Relaxed structures: Ca2PbSnF8

In Ca2PbSnF8, every Pb atom was replaced by Sr or Cd. Each began in the structure of Ca2PbSnF8, and the atoms and the lattice relaxed within its symmetry.

Ca2PbSnF8 (P4mm), unstable to distortion according to a learned potential, relaxed in PBE+D3(BJ) (VASP):
{"group": "P4mm", "cell": {"a": 4.35, "c": 9.786}, "sites": [["Ca", "1a", 0, 0, 0.605], ["Ca", "1b", 0.5, 0.5, 0.4118], ["F", "1a", 0, 0, 0.3461], ["F", "1b", 0.5, 0.5, 0.6474], ["F", "2c", 0, 0.5, 0.1964], ["F", "2c", 0, 0.5, 0.4989], ["F", "2c", 0, 0.5, 0.7931], ["Pb", "1b", 0.5, 0.5, 0.878], ["Sn", "1a", 0, 0, 0.135]]}

Ca2CdSnF8 (P4mm), held on the lattice of Ca2PbSnF8, relaxed in PBE+D3(BJ) (VASP):
{"group": "P4mm", "cell": {"a": 4.35, "c": 9.785}, "sites": [["Ca", "1a", 0, 0, 0.5777], ["Ca", "1b", 0.5, 0.5, 0.391], ["Cd", "1b", 0.5, 0.5, 0.856], ["F", "1a", 0, 0, 0.3403], ["F", "1b", 0.5, 0.5, 0.6328], ["F", "2c", 0, 0.5, 0.1951], ["F", "2c", 0, 0.5, 0.4909], ["F", "2c", 0, 0.5, 0.8542], ["Sn", "1a", 0, 0, 0.1217]]}
